Orthorhombic Mn3Ga5 from first principles

Mn3Ga5 was built from Ti3Ga5 (Pmmm) by replacing Ti by Mn.

r2SCAN: meta-GGA DFT (VASP), gave the structure
PBEsol: plane-wave DFT (GPAW), relaxed for itself
SevenNet-l3i5: machine-learned potential, relaxed for itself
MVS: meta-GGA DFT (VASP), at the r2SCAN geometry

Computing times, on virtual CPUs of a shared Intel Xeon server
Method | k-points | One run
r2SCAN (VASP) | 10×10×5 | not given
r2SCAN (GPAW) | 10×10×5 | 6.4 min on 8 CPUs
PBEsol (GPAW) | 10×10×5 | 1.9 min on 8 CPUs
MVS (VASP) | 10×10×5 | not given
SevenNet-l3i5 | n/a | under 1 s on 1 CPU
PBEsol+DMFT (w2dynamics) | 10×10×4 | not given
One run is the wall time to compute the 8-atom cell from scratch, at fixed geometry with those k-points, plus any analysis of its bands, orbitals and charges, which differs between methods. DMFT's k-points and times are for primitive cells, which can have fewer atoms, and one run covers its bands and all the iterations of its loop.

r2SCAN tends to overstate a metal's moments. The formation energy's elemental references include antiferromagnetic fcc Mn. MVS is the meta-GGA “made very simple”, a forerunner of SCAN. The density of states is a broadened average over interpolated bands, and can be 20% or more from the value at the Fermi level itself. The spins were started parallel, and another order may lie lower.

Formation energy (eV/atom): r2SCAN gives −0.130, PBEsol gives −0.057, SevenNet-l3i5 gives −0.069
Spin moment per atom (μB): r2SCAN gives 1.24, PBEsol gives 0.94, MVS gives 1.34
Volume per atom (Å³): r2SCAN gives 14.70, PBEsol gives 13.66, SevenNet-l3i5 gives 14.16
Bulk modulus (GPa): SevenNet-l3i5 gives 68
Density of states at E_F (states/eV per atom): r2SCAN gives 0.47, PBEsol gives 0.43, MVS gives 0.42

It has no band gap in r2SCAN, and the states at the Fermi level are mainly Mn d. Dynamical mean-field theory (PBEsol+DMFT in w2dynamics; U = 6 eV and J = 0.76 eV on Mn d) describes the paramagnet at 600 K. Such results depend on U and J. The paramagnet is a bad metal, in which d electrons of Mn scatter too strongly to form quasiparticles, so it has no mass enhancement. It has unscreened d moments of up to 3.0 μB.

At 0 K, SevenNet-l3i5 finds no imaginary vibration in a supercell of 32 atoms.

The crystal is orthorhombic, Pmmm (No. 47), with a = 3.845 Å, b = 3.886 Å, c = 7.868 Å. Its sites are Mn 1a (0, 0, 0), 2s (1/2, 0, 0.260); Ga 1c (0, 0, 1/2), 1f (1/2, 1/2, 0), 1h (1/2, 1/2, 1/2), 2r (0, 1/2, 0.235).